Relaxed structures: Ga4TeSe3

Sheets with different numbers of (100) layers were taken from layered Ga4TeSe3, stacked as in the bulk. Indices refer to the conventional cell of the ordered crystal (Cm). On the hexagonal axes of the simpler crystal in which Se and Te aren't told apart, (100) is of the type {0001}. Each sheet stands free in vacuum, and its atoms and in-plane lattice relaxed.

Ga4TeSe3 (Cm), relaxed in PBE+D3(BJ) (GPAW):
{"group": "Cm", "cell": {"a": 32.844, "b": 3.861, "c": 6.673, "beta": 101.1}, "sites": [["Ga", "2a", 0.0338, 0.5, 0.5189], ["Ga", "2a", 0.035, 0, 0.034], ["Ga", "2a", 0.2155, 0.5, 0.397], ["Ga", "2a", 0.2157, 0, 0.8817], ["Ga", "2a", 0.2916, 0.5, 0.4647], ["Ga", "2a", 0.2916, 0, 0.9601], ["Ga", "2a", 0.4581, 0, 0.4531], ["Ga", "2a", 0.4588, 0.5, 0.9578], ["Se", "2a", 0.0709, 0.5, 0.2295], ["Se", "2a", 0.1791, 0, 0.521], ["Se", "2a", 0.3266, 0.5, 0.1627], ["Se", "2a", 0.3277, 0, 0.6623], ["Se", "2a", 0.4224, 0, 0.0864], ["Se", "2a", 0.4233, 0.5, 0.5899], ["Te", "2a", 0.0765, 0, 0.7309], ["Te", "2a", 0.1734, 0.5, 0.0166]]}

A sheet of Ga4TeSe3 (Cm), 1 layer, relaxed in r2SCAN+D3(BJ) (VASP):
8
Lattice="6.6235 0 0 0 3.8391 0 0 0 17.9756" pbc="T T F"
Te 5.641 1.92 6.497
Se 2.337 0 6.749
Ga 4.509 0 7.87
Ga 1.266 1.92 7.869
Ga 4.535 0 10.301
Ga 1.229 1.92 10.302
Se 2.327 0 11.432
Se 5.641 1.92 11.422

A sheet of Ga4TeSe3 (Cm), 1 layer, relaxed in PBE+D3(BJ) (GPAW):
8
Lattice="6.6603 0 0 0 3.8581 0 0 0 17.9756" pbc="T T F"
Te 5.668 1.929 6.468
Se 2.345 0 6.703
Ga 4.53 0 7.861
Ga 1.267 1.929 7.856
Ga 4.563 0 10.312
Ga 1.242 1.929 10.31
Se 2.344 0 11.472
Se 5.678 1.929 11.46

A sheet of Ga4TeSe3 (Cm), 2 layers, relaxed in r2SCAN+D3(BJ) (VASP):
16
Lattice="6.6273 0 0 0 3.8407 0 0 0 25.9957" pbc="T T F"
Te 5.647 1.92 6.448
Se 2.341 0 6.699
Ga 4.514 0 7.819
Ga 1.271 1.92 7.817
Ga 4.54 0 10.247
Ga 1.232 1.92 10.248
Se 2.331 0 11.374
Se 5.647 1.92 11.365
Se 4.545 0 14.624
Se 1.233 1.92 14.634
Ga 3.446 1.92 15.749
Ga 0.126 0 15.751
Ga 0.101 0 18.179
Ga 3.485 1.92 18.181
Se 4.556 0 19.299
Te 1.234 1.92 19.55

A sheet of Ga4TeSe3 (Cm), 2 layers, relaxed in PBE+D3(BJ) (GPAW):
16
Lattice="6.6637 0 0 0 3.8604 0 0 0 25.9957" pbc="T T F"
Te 5.67 1.93 6.459
Se 2.346 0 6.693
Ga 1.267 1.93 7.844
Ga 4.531 0 7.851
Ga 4.565 0 10.3
Ga 1.243 1.93 10.297
Se 5.681 1.93 11.444
Se 2.344 0 11.455
Se 4.578 0 14.544
Se 1.249 1.93 14.556
Ga 0.135 0 15.698
Ga 3.476 1.93 15.7
Ga 0.1 0 18.147
Ga 3.501 1.93 18.153
Se 4.579 0 19.305
Te 1.24 1.93 19.538
